Relaxed structures: TiB2

One point defect at a time was put into TiB2: B vacancy; Ti vacancy; O interstitial. The perfect cell has 24 atoms. Its lattice was held, and the atoms relaxed.

A neutral B vacancy in TiB2 (P6/mmm), 24-atom cell, relaxed in PBEsol:
{"group": "P-6m2", "cell": {"a": 6.035, "c": 6.37}, "sites": [["B", "1b", 0, 0, 0.5], ["B", "1e", "2/3", "1/3", 0], ["B", "1f", "2/3", "1/3", 0.5], ["B", "3j", 0.0008, 0.5004, 0], ["B", "3j", 0.1686, 0.3371, 0], ["B", "3k", 0.0009, 0.5005, 0.5], ["B", "3k", 0.1665, 0.333, 0.5], ["Ti", "2h", "1/3", "2/3", 0.2457], ["Ti", "6n", 0.3347, 0.1674, 0.2474]]}

A neutral Ti vacancy in TiB2 (P6/mmm), 24-atom cell, relaxed in r2SCAN:
{"group": "P6/mmm", "cell": {"a": 6.05, "c": 6.445}, "sites": [["B", "4h", "1/3", "2/3", 0.252], ["B", "12o", 0.1666, 0.3331, 0.2499], ["Ti", "1b", 0, 0, 0.5], ["Ti", "3f", 0, 0.5, 0], ["Ti", "3g", 0, 0.5, 0.5]]}

A neutral Ti vacancy in TiB2 (P6/mmm), 24-atom cell, relaxed in PBEsol:
{"group": "P6/mmm", "cell": {"a": 6.035, "c": 6.37}, "sites": [["B", "4h", "1/3", "2/3", 0.2513], ["B", "12o", 0.1665, 0.3331, 0.2496], ["Ti", "1b", 0, 0, 0.5], ["Ti", "3f", 0, 0.5, 0], ["Ti", "3g", 0, 0.5, 0.5]]}

A neutral O interstitial in TiB2 (P6/mmm), 24-atom cell, relaxed in r2SCAN:
{"group": "P3m1", "cell": {"a": 6.05, "c": 6.445}, "sites": [["B", "1a", 0, 0, 0.2742], ["B", "1a", 0, 0, 0.7144], ["B", "1c", "2/3", "1/3", 0.2432], ["B", "1c", "2/3", "1/3", 0.7354], ["B", "3d", 0.0003, 0.5001, 0.7444], ["B", "3d", 0.0011, 0.5006, 0.2497], ["B", "3d", 0.1665, 0.333, 0.7428], ["B", "3d", 0.175, 0.35, 0.2714], ["O", "1a", 0, 0, 0.0566], ["Ti", "1b", "1/3", "2/3", 0.5026], ["Ti", "1b", "1/3", "2/3", 0.9994], ["Ti", "3d", 0.3348, 0.1674, 0.493], ["Ti", "3d", 0.352, 0.176, 0.9901]]}

A neutral O interstitial in TiB2 (P6/mmm), 24-atom cell, relaxed in PBEsol:
{"group": "P3m1", "cell": {"a": 6.035, "c": 6.37}, "sites": [["B", "1a", 0, 0, 0.2757], ["B", "1a", 0, 0, 0.7152], ["B", "1c", "2/3", "1/3", 0.2439], ["B", "1c", "2/3", "1/3", 0.7357], ["B", "3d", 0.0003, 0.5002, 0.7447], ["B", "3d", 0.0007, 0.5004, 0.2496], ["B", "3d", 0.1667, 0.3334, 0.7427], ["B", "3d", 0.1746, 0.3492, 0.2696], ["O", "1a", 0, 0, 0.0548], ["Ti", "1b", "1/3", "2/3", 0.5023], ["Ti", "1b", "1/3", "2/3", 0.9993], ["Ti", "3d", 0.335, 0.1675, 0.4934], ["Ti", "3d", 0.352, 0.176, 0.9909]]}
